Relaxed structures: Mg4LaY

In Mg4LaY, every Mg atom was replaced by Al, Ag, Cd or In. Each began in the structure of Mg4LaY, and the atoms and the lattice relaxed within its symmetry.

Mg4LaY (F-43m), relaxed in LDA (VASP):
{"group": "F-43m", "cell": {"a": 8.466}, "sites": [["La", "4a", 0, 0, 0], ["Mg", "16e", 0.1247, 0.1247, 0.6247], ["Y", "4c", 0.25, 0.25, 0.25]]}

Mg4LaY (F-43m), relaxed in mBEEF (VASP):
{"group": "F-43m", "cell": {"a": 8.639}, "sites": [["La", "4a", 0, 0, 0], ["Mg", "16e", 0.1249, 0.1249, 0.6249], ["Y", "4c", 0.25, 0.25, 0.25]]}

Mg4LaY (F-43m), relaxed in HSEsol (our DFT code):
{"group": "F-43m", "cell": {"a": 8.616}, "sites": [["La", "4a", 0, 0, 0], ["Mg", "16e", 0.1248, 0.1248, 0.6248], ["Y", "4c", 0.25, 0.25, 0.25]]}

Al4LaY (F-43m), relaxed in LDA (VASP):
{"group": "F-43m", "cell": {"a": 7.883}, "sites": [["Al", "16e", 0.125, 0.125, 0.375], ["La", "4a", 0, 0, 0], ["Y", "4d", 0.25, 0.25, 0.75]]}

Al4LaY (F-43m), relaxed in HSE06 (our DFT code):
{"group": "F-43m", "cell": {"a": 8.015}, "sites": [["Al", "16e", 0.1249, 0.1249, 0.6249], ["La", "4a", 0, 0, 0], ["Y", "4c", 0.25, 0.25, 0.25]]}

Al4LaY (F-43m), relaxed in HSEsol (our DFT code):
{"group": "F-43m", "cell": {"a": 7.961}, "sites": [["Al", "16e", 0.125, 0.125, 0.625], ["La", "4a", 0, 0, 0], ["Y", "4c", 0.25, 0.25, 0.25]]}

Ag4LaY (F-43m), relaxed in PBEsol (our DFT code):
{"group": "F-43m", "cell": {"a": 8.008}, "sites": [["Ag", "16e", 0.1245, 0.1245, 0.3755], ["La", "4a", 0, 0, 0], ["Y", "4d", 0.25, 0.25, 0.75]]}

Ag4LaY (F-43m), relaxed in LDA (VASP):
{"group": "F-43m", "cell": {"a": 7.91}, "sites": [["Ag", "16e", 0.1245, 0.1245, 0.6245], ["La", "4a", 0, 0, 0], ["Y", "4c", 0.25, 0.25, 0.25]]}

Ag4LaY (F-43m), relaxed in mBEEF (VASP):
{"group": "F-43m", "cell": {"a": 8.12}, "sites": [["Ag", "16e", 0.1243, 0.1243, 0.3757], ["La", "4a", 0, 0, 0], ["Y", "4d", 0.25, 0.25, 0.75]]}

Ag4LaY (F-43m), relaxed in HSE06 (our DFT code):
{"group": "F-43m", "cell": {"a": 8.189}, "sites": [["Ag", "16e", 0.1244, 0.1244, 0.6244], ["La", "4a", 0, 0, 0], ["Y", "4c", 0.25, 0.25, 0.25]]}

Ag4LaY (F-43m), relaxed in HSEsol (our DFT code):
{"group": "F-43m", "cell": {"a": 8.068}, "sites": [["Ag", "16e", 0.1244, 0.1244, 0.3756], ["La", "4a", 0, 0, 0], ["Y", "4d", 0.25, 0.25, 0.75]]}

Cd4LaY (F-43m), relaxed in LDA (VASP):
{"group": "F-43m", "cell": {"a": 8.226}, "sites": [["Cd", "16e", 0.1248, 0.1248, 0.6248], ["La", "4a", 0, 0, 0], ["Y", "4c", 0.25, 0.25, 0.25]]}

Cd4LaY (F-43m), relaxed in mBEEF (VASP):
{"group": "F-43m", "cell": {"a": 8.427}, "sites": [["Cd", "16e", 0.1248, 0.1248, 0.6248], ["La", "4a", 0, 0, 0], ["Y", "4c", 0.25, 0.25, 0.25]]}

Cd4LaY (F-43m), relaxed in HSEsol (our DFT code):
{"group": "F-43m", "cell": {"a": 8.356}, "sites": [["Cd", "16e", 0.125, 0.125, 0.625], ["La", "4a", 0, 0, 0], ["Y", "4c", 0.25, 0.25, 0.25]]}

In4LaY (F-43m), relaxed in LDA (VASP):
{"group": "F-43m", "cell": {"a": 8.384}, "sites": [["In", "16e", 0.1249, 0.1249, 0.6249], ["La", "4a", 0, 0, 0], ["Y", "4c", 0.25, 0.25, 0.25]]}

In4LaY (F-43m), relaxed in mBEEF (VASP):
{"group": "F-43m", "cell": {"a": 8.543}, "sites": [["In", "16e", 0.1249, 0.1249, 0.3751], ["La", "4a", 0, 0, 0], ["Y", "4d", 0.25, 0.25, 0.75]]}

In4LaY (F-43m), relaxed in HSEsol (our DFT code):
{"group": "F-43m", "cell": {"a": 8.475}, "sites": [["In", "16e", 0.1249, 0.1249, 0.3751], ["La", "4a", 0, 0, 0], ["Y", "4d", 0.25, 0.25, 0.75]]}

In4LaY (F-43m), relaxed in WC (SIESTA):
{"group": "F-43m", "cell": {"a": 8.501}, "sites": [["In", "16e", 0.1249, 0.1249, 0.6249], ["La", "4a", 0, 0, 0], ["Y", "4c", 0.25, 0.25, 0.25]]}

Cd4LaY (F-43m), held on the lattice of Mg4LaY, relaxed in LDA (VASP):
{"group": "F-43m", "cell": {"a": 8.466}, "sites": [["Cd", "16e", 0.1248, 0.1248, 0.3752], ["La", "4a", 0, 0, 0], ["Y", "4d", 0.25, 0.25, 0.75]]}

Cd4LaY (F-43m), held on the lattice of Mg4LaY, relaxed in mBEEF (VASP):
{"group": "F-43m", "cell": {"a": 8.639}, "sites": [["Cd", "16e", 0.1248, 0.1248, 0.6248], ["La", "4a", 0, 0, 0], ["Y", "4c", 0.25, 0.25, 0.25]]}

Cd4LaY (F-43m), held on the lattice of Mg4LaY, relaxed in HSEsol (our DFT code):
{"group": "F-43m", "cell": {"a": 8.616}, "sites": [["Cd", "16e", 0.125, 0.125, 0.625], ["La", "4a", 0, 0, 0], ["Y", "4c", 0.25, 0.25, 0.25]]}
